Relaxed structures: In2GaSb3

One point defect at a time was put into In2GaSb3: Sb-on-In antisite (site 1 of 2); Cu interstitial. The perfect cell has 24 atoms. Its lattice was held, and the atoms relaxed.

A neutral Sb-on-In antisite (site 1 of 2) in In2GaSb3 (P3m1), 24-atom cell, relaxed in PBEsol (VASP):
{"group": "P3m1", "cell": {"a": 9.033, "c": 11.084}, "sites": [["Ga", "1c", "2/3", "1/3", 0.9978], ["Ga", "3d", 0.167, 0.3339, 0.0071], ["In", "1b", "1/3", "2/3", 0.3289], ["In", "3d", 0.3377, 0.1688, 0.3236], ["In", "3d", 0.5013, 0.0025, 0.6694], ["Sb", "1a", 0, 0, 0.4006], ["Sb", "1a", 0, 0, 0.6693], ["Sb", "1b", "1/3", "2/3", 0.076], ["Sb", "1c", "2/3", "1/3", 0.7604], ["Sb", "3d", 0.1719, 0.3439, 0.7682], ["Sb", "3d", 0.3363, 0.1681, 0.0703], ["Sb", "3d", 0.5, 0, 0.417]]}

A neutral Cu interstitial in In2GaSb3 (P3m1), 24-atom cell, relaxed in PBEsol (VASP):
{"group": "P3m1", "cell": {"a": 9.033, "c": 11.084}, "sites": [["Cu", "1a", 0, 0, 0.0354], ["Ga", "1c", "2/3", "1/3", 0.9937], ["Ga", "3d", 0.1671, 0.3342, 0.0022], ["In", "1a", 0, 0, 0.6728], ["In", "1b", "1/3", "2/3", 0.3277], ["In", "3d", 0.0026, 0.5013, 0.6727], ["In", "3d", 0.3334, 0.1667, 0.331], ["Sb", "1a", 0, 0, 0.4192], ["Sb", "1b", "1/3", "2/3", 0.074], ["Sb", "1c", "2/3", "1/3", 0.756], ["Sb", "3d", 0.0013, 0.5007, 0.4191], ["Sb", "3d", 0.1661, 0.3321, 0.7634], ["Sb", "3d", 0.3365, 0.1683, 0.0761]]}
